Relaxed structures: Sc2SbSe

Biaxial strain was applied to Sc2SbSe in the (11-20) plane. Positive strain is tensile. Indices refer to the conventional cell of the ordered crystal (R-3m). The atoms and the rest of the lattice relaxed, so that the only stress is the imposed one.

Sc2SbSe (R-3m), relaxed in HSE06:
{"group": "R-3m", "cell": {"a": 3.991, "c": 19.653}, "sites": [["Sb", "3a", 0, 0, 0], ["Sc", "6c", 0, 0, 0.2454], ["Se", "3b", 0, 0, 0.5]]}

Sc2SbSe (R-3m), -1.2% biaxial strain in the (11-20) plane, relaxed in r2SCAN:
{"group": "C2/m", "cell": {"a": 6.848, "b": 4.037, "c": 6.899, "beta": 109.32}, "sites": [["Sb", "2a", 0, 0, 0], ["Sc", "4i", 0.2461, 0, 0.7362], ["Se", "2d", 0, 0.5, 0.5]]}

Sc2SbSe (R-3m), -1.2% biaxial strain in the (11-20) plane, relaxed in PBEsol:
{"group": "C2/m", "cell": {"a": 6.743, "b": 3.977, "c": 6.832, "beta": 109.21}, "sites": [["Sb", "2a", 0, 0, 0], ["Sc", "4i", 0.2446, 0, 0.7322], ["Se", "2d", 0, 0.5, 0.5]]}

Sc2SbSe (R-3m), -1.2% biaxial strain in the (11-20) plane, relaxed in HSE06:
{"group": "C2/m", "cell": {"a": 6.829, "b": 4.026, "c": 6.863, "beta": 109.37}, "sites": [["Sb", "2a", 0, 0, 0], ["Sc", "4i", 0.246, 0, 0.7359], ["Se", "2d", 0, 0.5, 0.5]]}

Sc2SbSe (R-3m), -2.4% biaxial strain in the (11-20) plane, relaxed in r2SCAN:
{"group": "C2/m", "cell": {"a": 6.765, "b": 4.073, "c": 6.815, "beta": 109.32}, "sites": [["Sb", "2a", 0, 0, 0], ["Sc", "4i", 0.2466, 0, 0.7359], ["Se", "2d", 0, 0.5, 0.5]]}

Sc2SbSe (R-3m), -2.4% biaxial strain in the (11-20) plane, relaxed in PBEsol:
{"group": "C2/m", "cell": {"a": 6.661, "b": 4.015, "c": 6.749, "beta": 109.21}, "sites": [["Sb", "2a", 0, 0, 0], ["Sc", "4i", 0.2449, 0, 0.7321], ["Se", "2d", 0, 0.5, 0.5]]}

Sc2SbSe (R-3m), -2.4% biaxial strain in the (11-20) plane, relaxed in HSE06:
{"group": "C2/m", "cell": {"a": 6.746, "b": 4.063, "c": 6.78, "beta": 109.37}, "sites": [["Sb", "2a", 0, 0, 0], ["Sc", "4i", 0.2466, 0, 0.7356], ["Se", "2d", 0, 0.5, 0.5]]}

Sc2SbSe (R-3m), -3.6% biaxial strain in the (11-20) plane, relaxed in r2SCAN:
{"group": "C2/m", "cell": {"a": 6.682, "b": 4.111, "c": 6.731, "beta": 109.32}, "sites": [["Sb", "2a", 0, 0, 0], ["Sc", "4i", 0.2471, 0, 0.7356], ["Se", "2d", 0, 0.5, 0.5]]}

Sc2SbSe (R-3m), -3.6% biaxial strain in the (11-20) plane, relaxed in PBEsol:
{"group": "C2/m", "cell": {"a": 6.579, "b": 4.055, "c": 6.666, "beta": 109.21}, "sites": [["Sb", "2a", 0, 0, 0], ["Sc", "4i", 0.2453, 0, 0.7319], ["Se", "2d", 0, 0.5, 0.5]]}

Sc2SbSe (R-3m), -3.6% biaxial strain in the (11-20) plane, relaxed in HSE06:
{"group": "C2/m", "cell": {"a": 6.663, "b": 4.101, "c": 6.697, "beta": 109.37}, "sites": [["Sb", "2a", 0, 0, 0], ["Sc", "4i", 0.2471, 0, 0.7354], ["Se", "2d", 0, 0.5, 0.5]]}

Sc2SbSe (R-3m), -3.6% biaxial strain in the (11-20) plane, other dimensions held, relaxed in r2SCAN:
{"group": "C2/m", "cell": {"a": 6.682, "b": 4.002, "c": 6.731, "beta": 109.32}, "sites": [["Sb", "2a", 0, 0, 0], ["Sc", "4i", 0.2457, 0, 0.7343], ["Se", "2d", 0, 0.5, 0.5]]}

Sc2SbSe (R-3m), -3.6% biaxial strain in the (11-20) plane, other dimensions held, relaxed in PBEsol:
{"group": "C2/m", "cell": {"a": 6.579, "b": 3.94, "c": 6.666, "beta": 109.21}, "sites": [["Sb", "2a", 0, 0, 0], ["Sc", "4i", 0.2441, 0, 0.7308], ["Se", "2d", 0, 0.5, 0.5]]}

Sc2SbSe (R-3m), -3.6% biaxial strain in the (11-20) plane, other dimensions held, relaxed in HSE06:
{"group": "C2/m", "cell": {"a": 6.663, "b": 3.99, "c": 6.697, "beta": 109.37}, "sites": [["Sb", "2a", 0, 0, 0], ["Sc", "4i", 0.2456, 0, 0.7341], ["Se", "2d", 0, 0.5, 0.5]]}
